Relaxed structures: Mg5ZnO6

In Mg5ZnO6, one Zn atom in 4 was replaced by Cd, In or Au. All runs used one cell of 48 atoms, in which the atoms and the lattice relaxed.

Mg5ZnO6 (P4/mmm), relaxed in optPBE-vdW (VASP):
{"group": "P4/mmm", "cell": {"a": 3.015, "c": 12.788}, "sites": [["Mg", "1c", 0.5, 0.5, 0], ["Mg", "2g", 0, 0, 0.1653], ["Mg", "2h", 0.5, 0.5, 0.3327], ["O", "1a", 0, 0, 0], ["O", "1d", 0.5, 0.5, 0.5], ["O", "2g", 0, 0, 0.3303], ["O", "2h", 0.5, 0.5, 0.1657], ["Zn", "1b", 0, 0, 0.5]]}

Mg5ZnO6 (P4/mmm), relaxed in r2SCAN+D4 (our DFT code):
{"group": "P4/mmm", "cell": {"a": 2.974, "c": 12.614}, "sites": [["Mg", "1c", 0.5, 0.5, 0], ["Mg", "2g", 0, 0, 0.1658], ["Mg", "2h", 0.5, 0.5, 0.3333], ["O", "1a", 0, 0, 0], ["O", "1d", 0.5, 0.5, 0.5], ["O", "2g", 0, 0, 0.3312], ["O", "2h", 0.5, 0.5, 0.1661], ["Zn", "1b", 0, 0, 0.5]]}

Cd substituting for Zn in Mg5ZnO6 (P4/mmm), 1 in 4, relaxed in r2SCAN (our DFT code):
{"group": "I4/mmm", "cell": {"a": 5.997, "c": 25.476}, "sites": [["Cd", "2a", 0, 0, 0], ["Mg", "4e", 0, 0, 0.1683], ["Mg", "4e", 0, 0, 0.3318], ["Mg", "8f", 0.25, 0.25, 0.25], ["Mg", "8g", 0, 0.5, 0.1678], ["Mg", "16m", 0.2477, 0.2477, 0.4151], ["O", "4d", 0, 0.5, 0.25], ["O", "4e", 0, 0, 0.0883], ["O", "4e", 0, 0, 0.2499], ["O", "4e", 0, 0, 0.4131], ["O", "8g", 0, 0.5, 0.0847], ["O", "8h", 0.2389, 0.2389, 0.5], ["O", "16m", 0.2496, 0.2496, 0.3322], ["Zn", "2b", 0, 0, 0.5], ["Zn", "4c", 0, 0.5, 0]]}

Cd substituting for Zn in Mg5ZnO6 (P4/mmm), 1 in 4, relaxed in PBEsol (our DFT code):
{"group": "I4/mmm", "cell": {"a": 6.007, "c": 25.508}, "sites": [["Cd", "2a", 0, 0, 0], ["Mg", "4e", 0, 0, 0.1682], ["Mg", "4e", 0, 0, 0.3319], ["Mg", "8f", 0.25, 0.25, 0.25], ["Mg", "8g", 0, 0.5, 0.1677], ["Mg", "16m", 0.2477, 0.2477, 0.4154], ["O", "4d", 0, 0.5, 0.25], ["O", "4e", 0, 0, 0.0881], ["O", "4e", 0, 0, 0.2499], ["O", "4e", 0, 0, 0.4133], ["O", "8g", 0, 0.5, 0.0844], ["O", "8h", 0.2389, 0.2389, 0.5], ["O", "16m", 0.2497, 0.2497, 0.3323], ["Zn", "2b", 0, 0, 0.5], ["Zn", "4c", 0, 0.5, 0]]}

Cd substituting for Zn in Mg5ZnO6 (P4/mmm), 1 in 4, relaxed in optPBE-vdW (VASP):
{"group": "I4/mmm", "cell": {"a": 6.064, "c": 25.767}, "sites": [["Cd", "2a", 0, 0, 0], ["Mg", "4e", 0, 0, 0.1685], ["Mg", "4e", 0, 0, 0.3315], ["Mg", "8f", 0.25, 0.25, 0.25], ["Mg", "8g", 0, 0.5, 0.1681], ["Mg", "16m", 0.2476, 0.2476, 0.4148], ["O", "4d", 0, 0.5, 0.25], ["O", "4e", 0, 0, 0.0887], ["O", "4e", 0, 0, 0.2499], ["O", "4e", 0, 0, 0.4126], ["O", "8g", 0, 0.5, 0.0853], ["O", "8h", 0.2388, 0.2388, 0.5], ["O", "16m", 0.2497, 0.2497, 0.332], ["Zn", "2b", 0, 0, 0.5], ["Zn", "4c", 0, 0.5, 0]]}

Cd substituting for Zn in Mg5ZnO6 (P4/mmm), 1 in 4, relaxed in r2SCAN+D4 (our DFT code):
{"group": "I4/mmm", "cell": {"a": 5.982, "c": 25.412}, "sites": [["Cd", "2a", 0, 0, 0], ["Mg", "4e", 0, 0, 0.1683], ["Mg", "4e", 0, 0, 0.3318], ["Mg", "8f", 0.25, 0.25, 0.25], ["Mg", "8g", 0, 0.5, 0.1678], ["Mg", "16m", 0.2477, 0.2477, 0.4151], ["O", "4d", 0, 0.5, 0.25], ["O", "4e", 0, 0, 0.0884], ["O", "4e", 0, 0, 0.2499], ["O", "4e", 0, 0, 0.4131], ["O", "8g", 0, 0.5, 0.0847], ["O", "8h", 0.2389, 0.2389, 0.5], ["O", "16m", 0.2496, 0.2496, 0.3322], ["Zn", "2b", 0, 0, 0.5], ["Zn", "4c", 0, 0.5, 0]]}

In substituting for Zn in Mg5ZnO6 (P4/mmm), 1 in 4, relaxed in r2SCAN (our DFT code):
{"group": "I4/mmm", "cell": {"a": 6.011, "c": 25.629}, "sites": [["In", "2a", 0, 0, 0], ["Mg", "4e", 0, 0, 0.1687], ["Mg", "4e", 0, 0, 0.3311], ["Mg", "8f", 0.25, 0.25, 0.25], ["Mg", "8g", 0, 0.5, 0.1684], ["Mg", "16m", 0.2464, 0.2464, 0.4139], ["O", "4d", 0, 0.5, 0.25], ["O", "4e", 0, 0, 0.0877], ["O", "4e", 0, 0, 0.2499], ["O", "4e", 0, 0, 0.4122], ["O", "8g", 0, 0.5, 0.0862], ["O", "8h", 0.2425, 0.2425, 0.5], ["O", "16m", 0.2499, 0.2499, 0.3317], ["Zn", "2b", 0, 0, 0.5], ["Zn", "4c", 0, 0.5, 0]]}

In substituting for Zn in Mg5ZnO6 (P4/mmm), 1 in 4, relaxed in PBEsol (our DFT code):
{"group": "I4/mmm", "cell": {"a": 6.023, "c": 25.649}, "sites": [["In", "2a", 0, 0, 0], ["Mg", "4e", 0, 0, 0.1686], ["Mg", "4e", 0, 0, 0.3312], ["Mg", "8f", 0.25, 0.25, 0.25], ["Mg", "8g", 0, 0.5, 0.1682], ["Mg", "16m", 0.2464, 0.2464, 0.4143], ["O", "4d", 0, 0.5, 0.25], ["O", "4e", 0, 0, 0.0875], ["O", "4e", 0, 0, 0.25], ["O", "4e", 0, 0, 0.4125], ["O", "8g", 0, 0.5, 0.0858], ["O", "8h", 0.2424, 0.2424, 0.5], ["O", "16m", 0.25, 0.25, 0.3319], ["Zn", "2b", 0, 0, 0.5], ["Zn", "4c", 0, 0.5, 0]]}

In substituting for Zn in Mg5ZnO6 (P4/mmm), 1 in 4, relaxed in optPBE-vdW (VASP):
{"group": "I4/mmm", "cell": {"a": 6.076, "c": 25.919}, "sites": [["In", "2a", 0, 0, 0], ["Mg", "4e", 0, 0, 0.169], ["Mg", "4e", 0, 0, 0.3308], ["Mg", "8f", 0.25, 0.25, 0.25], ["Mg", "8g", 0, 0.5, 0.1686], ["Mg", "16m", 0.2464, 0.2464, 0.4136], ["O", "4d", 0, 0.5, 0.25], ["O", "4e", 0, 0, 0.0881], ["O", "4e", 0, 0, 0.25], ["O", "4e", 0, 0, 0.4117], ["O", "8g", 0, 0.5, 0.0867], ["O", "8h", 0.2426, 0.2426, 0.5], ["O", "16m", 0.25, 0.25, 0.1685], ["Zn", "2b", 0, 0, 0.5], ["Zn", "4c", 0, 0.5, 0]]}

In substituting for Zn in Mg5ZnO6 (P4/mmm), 1 in 4, relaxed in r2SCAN+D4 (our DFT code):
{"group": "I4/mmm", "cell": {"a": 5.996, "c": 25.561}, "sites": [["In", "2a", 0, 0, 0], ["Mg", "4e", 0, 0, 0.1687], ["Mg", "4e", 0, 0, 0.3311], ["Mg", "8f", 0.25, 0.25, 0.25], ["Mg", "8g", 0, 0.5, 0.1684], ["Mg", "16m", 0.2464, 0.2464, 0.4139], ["O", "4d", 0, 0.5, 0.25], ["O", "4e", 0, 0, 0.0878], ["O", "4e", 0, 0, 0.2499], ["O", "4e", 0, 0, 0.4122], ["O", "8g", 0, 0.5, 0.0862], ["O", "8h", 0.2424, 0.2424, 0.5], ["O", "16m", 0.2499, 0.2499, 0.3317], ["Zn", "2b", 0, 0, 0.5], ["Zn", "4c", 0, 0.5, 0]]}

Au substituting for Zn in Mg5ZnO6 (P4/mmm), 1 in 4, spin-polarized, relaxed in PBEsol (our DFT code):
{"group": "I4/mmm", "cell": {"a": 5.999, "c": 25.63}, "sites": [["Au", "2a", 0, 0, 0], ["Mg", "4e", 0, 0, 0.1692], ["Mg", "4e", 0, 0, 0.3319], ["Mg", "8f", 0.25, 0.25, 0.25], ["Mg", "8g", 0, 0.5, 0.1679], ["Mg", "16m", 0.249, 0.249, 0.4151], ["O", "4d", 0, 0.5, 0.25], ["O", "4e", 0, 0, 0.0907], ["O", "4e", 0, 0, 0.25], ["O", "4e", 0, 0, 0.413], ["O", "8g", 0, 0.5, 0.0841], ["O", "8h", 0.2346, 0.2346, 0.5], ["O", "16m", 0.2494, 0.2494, 0.3321], ["Zn", "2b", 0, 0, 0.5], ["Zn", "4c", 0, 0.5, 0]]}

Au substituting for Zn in Mg5ZnO6 (P4/mmm), 1 in 4, spin-polarized, relaxed in optPBE-vdW (VASP):
{"group": "I4/mmm", "cell": {"a": 6.053, "c": 25.916}, "sites": [["Au", "2a", 0, 0, 0], ["Mg", "4e", 0, 0, 0.1696], ["Mg", "4e", 0, 0, 0.3315], ["Mg", "8f", 0.25, 0.25, 0.25], ["Mg", "8g", 0, 0.5, 0.1683], ["Mg", "16m", 0.2491, 0.2491, 0.4144], ["O", "4d", 0, 0.5, 0.25], ["O", "4e", 0, 0, 0.0916], ["O", "4e", 0, 0, 0.25], ["O", "4e", 0, 0, 0.4123], ["O", "8g", 0, 0.5, 0.085], ["O", "8h", 0.2352, 0.2352, 0.5], ["O", "16m", 0.2492, 0.2492, 0.3317], ["Zn", "2b", 0, 0, 0.5], ["Zn", "4c", 0, 0.5, 0]]}

Au substituting for Zn in Mg5ZnO6 (P4/mmm), 1 in 4, spin-polarized, relaxed in r2SCAN+D4 (our DFT code):
{"group": "I4/mmm", "cell": {"a": 5.952, "c": 25.739}, "sites": [["Au", "2a", 0, 0, 0], ["Mg", "4e", 0, 0, 0.1701], ["Mg", "4e", 0, 0, 0.3315], ["Mg", "8f", 0.25, 0.25, 0.25], ["Mg", "8g", 0, 0.5, 0.1684], ["Mg", "16m", 0.2494, 0.2494, 0.0861], ["O", "4d", 0, 0.5, 0.25], ["O", "4e", 0, 0, 0.0937], ["O", "4e", 0, 0, 0.2499], ["O", "4e", 0, 0, 0.4134], ["O", "8g", 0, 0.5, 0.0845], ["O", "8h", 0.2387, 0.2387, 0.5], ["O", "16m", 0.2483, 0.2483, 0.3315], ["Zn", "2b", 0, 0, 0.5], ["Zn", "4c", 0, 0.5, 0]]}
